Relaxed structures: PtCu2

In PtCu2, every Pt atom was replaced by Co or Ir. Each began in the structure of PtCu2, and the atoms and the lattice relaxed within its symmetry.

CoCu2 (P-3m1), held on the lattice of PtCu2, spin-polarized, relaxed in PBE (VASP):
{"group": "P-3m1", "cell": {"a": 2.705, "c": 6.366}, "sites": [["Co", "1a", 0, 0, 0], ["Cu", "2d", "1/3", "2/3", 0.6695]]}
